Relaxed structures: NaNO3

In NaNO3, one Na atom in 8 was replaced by Zn or Hg. All runs used one cell of 40 atoms, in which the atoms and the lattice relaxed.

Zn substituting for Na in NaNO3 (R-3c), 1 in 8, spin-polarized, relaxed in r2SCAN (VASP):
{"group": "R-3", "cell": {"a": 9.97, "c": 16.279}, "sites": [["N", "6c", 0, 0, 0.2492], ["N", "18f", 0.0141, 0.5092, 0.7476], ["Na", "3b", 0, 0, 0.5], ["Na", "9d", 0, 0.5, 0.5], ["Na", "9e", 0, 0.5, 0], ["O", "18f", 0.0024, 0.8749, 0.2493], ["O", "18f", 0.0094, 0.6327, 0.7452], ["O", "18f", 0.0353, 0.1875, 0.0777], ["O", "18f", 0.0459, 0.8205, 0.581], ["Zn", "3a", 0, 0, 0]]}

Zn substituting for Na in NaNO3 (R-3c), 1 in 8, spin-polarized, relaxed in PBE (VASP):
{"group": "R-3", "cell": {"a": 10.144, "c": 17.023}, "sites": [["N", "6c", 0, 0, 0.2486], ["N", "18f", 0.0142, 0.5098, 0.7471], ["Na", "3b", 0, 0, 0.5], ["Na", "9d", 0, 0.5, 0.5], ["Na", "9e", 0, 0.5, 0], ["O", "18f", 0.0035, 0.8767, 0.2487], ["O", "18f", 0.0094, 0.6319, 0.7459], ["O", "18f", 0.0371, 0.189, 0.0767], ["O", "18f", 0.0479, 0.8211, 0.5821], ["Zn", "3a", 0, 0, 0]]}

Hg substituting for Na in NaNO3 (R-3c), 1 in 8, spin-polarized, relaxed in r2SCAN (VASP):
{"group": "R-3", "cell": {"a": 10.228, "c": 16.551}, "sites": [["Hg", "3a", 0, 0, 0], ["N", "6c", 0, 0, 0.252], ["N", "18f", 0.0075, 0.5035, 0.2464], ["Na", "3b", 0, 0, 0.5], ["Na", "9d", 0, 0.5, 0.5], ["Na", "9e", 0, 0.5, 0], ["O", "18f", 0.0019, 0.3779, 0.2503], ["O", "18f", 0.0039, 0.1251, 0.748], ["O", "18f", 0.0418, 0.8405, 0.5845], ["O", "18f", 0.0457, 0.2205, 0.0947]]}
